Relaxed structures: MgCd4Te5

Biaxial strain was applied to MgCd4Te5 in the (010) plane. Positive strain is tensile. Indices refer to the conventional cell of the ordered crystal (Imm2). On the cubic axes of the simpler crystal in which Mg and Cd aren't told apart, (010) is of the type {110}. The atoms and the rest of the lattice relaxed, so that the only stress is the imposed one.

MgCd4Te5 (Imm2), +1.2% biaxial strain in the (010) plane, relaxed in PBE (VASP):
{"group": "Imm2", "cell": {"a": 4.726, "b": 23.08, "c": 6.668}, "sites": [["Cd", "4d", 0, 0.0992, 0.998], ["Cd", "4d", 0, 0.3007, 0.9984], ["Mg", "2b", 0, 0.5, 0.9966], ["Te", "2a", 0, 0, 0.2598], ["Te", "4d", 0, 0.1999, 0.2507], ["Te", "4d", 0, 0.4018, 0.2497]]}

MgCd4Te5 (Imm2), +2.4% biaxial strain in the (010) plane, relaxed in PBE (VASP):
{"group": "Imm2", "cell": {"a": 4.782, "b": 22.863, "c": 6.747}, "sites": [["Cd", "4d", 0, 0.0992, 0.0037], ["Cd", "4d", 0, 0.3007, 0.0033], ["Mg", "2b", 0, 0.5, 0.005], ["Te", "2a", 0, 0, 0.7389], ["Te", "4d", 0, 0.1999, 0.7476], ["Te", "4d", 0, 0.4018, 0.7485]]}

MgCd4Te5 (Imm2), +3.6% biaxial strain in the (010) plane, relaxed in PBE (VASP):
{"group": "Imm2", "cell": {"a": 4.838, "b": 22.665, "c": 6.826}, "sites": [["Cd", "4d", 0, 0.0992, 0.9949], ["Cd", "4d", 0, 0.3007, 0.9953], ["Mg", "2b", 0, 0.5, 0.9938], ["Te", "2a", 0, 0, 0.2623], ["Te", "4d", 0, 0.1999, 0.2538], ["Te", "4d", 0, 0.4019, 0.253]]}

MgCd4Te5 (Imm2), +3.6% biaxial strain in the (010) plane, other dimensions held, relaxed in PBE (VASP):
{"group": "Imm2", "cell": {"a": 4.838, "b": 23.317, "c": 6.826}, "sites": [["Cd", "4d", 0, 0.0993, 0.9974], ["Cd", "4d", 0, 0.3005, 0.9978], ["Mg", "2b", 0, 0.5, 0.9964], ["Te", "2a", 0, 0, 0.2593], ["Te", "4d", 0, 0.1999, 0.2515], ["Te", "4d", 0, 0.4016, 0.2504]]}
